Crystal record: Mn2GeCl6 (P-31m)

This crystal was modelled from Mn2GeI6 (P-31m) by replacing I by Cl.

Method
The geometry is from rev-vdW-DF2 (VASP, 500 eV cutoff) under symmetry constraints. Single-point runs followed with the hybrid HSE06 (VASP) and TASK (GPAW).

Computing times, on virtual CPUs of a shared Intel Xeon server
Method | k-points | One run
rev-vdW-DF2 (VASP) | 5×5×4 | not given
TASK (GPAW) | 5×5×4 | 6 min on 2 CPUs
HSE06 (VASP) | 3×3×3 | not given
PBEsol+DMFT (w2dynamics) | 6×6×6 | not given
One run is the wall time to compute the 9-atom cell from scratch, at fixed geometry with those k-points, plus any analysis of its bands, orbitals and charges, which differs between methods. DMFT's k-points and times are for primitive cells, which can have fewer atoms, and one run covers its bands and all the iterations of its loop.

The formation energy's elemental references include antiferromagnetic fcc Mn. TASK is a meta-GGA for band gaps, whose exchange depends strongly on the kinetic energy density, with LDA correlation. The spins were started parallel, and another order may lie lower.

Properties
Band gap (eV): rev-vdW-DF2 gives 1.91, HSE06 gives 4.32, TASK gives 4.30
Formation energy (eV/atom): rev-vdW-DF2 gives −1.085
Spin moment per atom (μB): rev-vdW-DF2 gives 1.11, HSE06 gives 1.11, TASK gives 1.11
Volume per atom (Å³): rev-vdW-DF2 gives 23.40

In rev-vdW-DF2 the valence edge is mainly Mn d and Cl p; the conduction edge is mainly Mn d. LDA in the program GPAW disagrees on the volume per atom, giving 21.68 Å³. Dynamical mean-field theory (PBEsol+DMFT in w2dynamics; U = 6.8 eV and J = 0.76 eV on Mn d; a static U of 4 eV on Cl p) describes the paramagnet at 600 K. Such results depend on U and J, and a gap is typically 0.6 eV off. The paramagnet is an insulator, whose states are 31% Mn d just below the gap and 0% just above. It has a gap of about 4.1 eV and unscreened d moments of up to 4.9 μB.

Stability
At 0 K, rev-vdW-DF2 finds no imaginary vibration at the zone centre.

Structure
The crystal is trigonal (P-31m). Its primitive cell in extended XYZ format, in Å:
9
Lattice="6.4832 0 0 -3.2416 5.6146 0 0 0 5.7849" pbc="T T T"
Mn 0 3.743 0
Mn 3.242 1.872 0
Ge 0 0 0
Cl 2.267 0 1.408
Cl 4.216 0 4.377
Cl -1.134 1.963 1.408
Cl -2.108 3.651 4.377
Cl 2.108 3.651 1.408
Cl 1.134 1.963 4.377